MoTe3S8 (R-3m)

This crystal was derived from TeS2 (R-3m) by replacing 25% of the Te by Mo in an ordered pattern.

Method
The geometry is from r2SCAN+rVV10 (our DFT code, 500 eV cutoff) under symmetry constraints. Single-point runs followed with rev-vdW-DF2 (VASP). Values from rVV10 (our DFT code) follow a separate relaxation.

Computing times, on virtual CPUs of a shared AMD EPYC server
Method | k-points | One run
r2SCAN+rVV10 (our DFT code) | 5×5×5 | 48 s on 2 CPUs
rVV10 (our DFT code) | 5×5×5 | 57 s on 1 CPU
rev-vdW-DF2 (VASP) | 5×5×5 | not given
HISS (our DFT code) | 3×3×3 | 79 s on 2 CPUs
HSE06 (our DFT code) | 5×5×5 | 64 s on 8 CPUs
PBEsol+DMFT (w2dynamics) | 6×6×6 | not given
One run is the wall time to compute the 12-atom cell from scratch, at fixed geometry with those k-points, plus any analysis of its bands, orbitals and charges, which differs between methods. DMFT's k-points and times are for primitive cells, which can have fewer atoms, and one run covers its bands and all the iterations of its loop.

r2SCAN+rVV10 tends to overstate a metal's moments. The formation energy's elemental references include the S8 molecule. The density of states is a broadened average over interpolated bands, and can be 20% or more from the value at the Fermi level itself. The spins were started parallel, and another order may lie lower.

Structure
data_MoTe3S8
_symmetry_space_group_name_H-M 'R-3m'
_symmetry_Int_Tables_number 166
_cell_length_a 7.489
_cell_length_b 7.489
_cell_length_c 17.517
_cell_angle_alpha 90
_cell_angle_beta 90
_cell_angle_gamma 120
loop_
_atom_site_label
_atom_site_fract_x
_atom_site_fract_y
_atom_site_fract_z
S1 0 0 0.2442
S2 0.156 0.312 0.081
Mo1 0 0 0
Te1 0 0.5 0

Properties
Property | r2SCAN+rVV10 | rVV10 | rev-vdW-DF2
Formation energy (eV/atom) | −0.172 | −0.169 | n/a
Spin moment per atom (μB) | 0.17 | 0.03 | 0.03
Volume per atom (Å³) | 23.63 | 24.55 | n/a
Bulk modulus (GPa) | n/a | 35 | n/a
Density of states within 0.4 eV of E_F (states/eV per atom) | 0.20 | 0.38 | 0.41
Shear modulus (GPa) | n/a | 17 | n/a

It has no band gap in r2SCAN+rVV10. It has none in HSE06 either. Dynamical mean-field theory (PBEsol+DMFT in w2dynamics; U = 3.2 eV and J = 0.53 eV on Mo d; a static U of 3 eV on S p and 2 eV on Te p) describes the paramagnet at 600 K. Such results depend on U and J, and some true Mott insulators stay metals. The paramagnet is a metal whose quasiparticles are damped, so its mass enhancement is rough. It has a mass enhancement of 2.0 and unscreened d moments of up to 1.2 μB.

Stability
At 0 K, r2SCAN+rVV10 finds it unstable, with imaginary vibration at the zone centre (down to 39i cm⁻¹).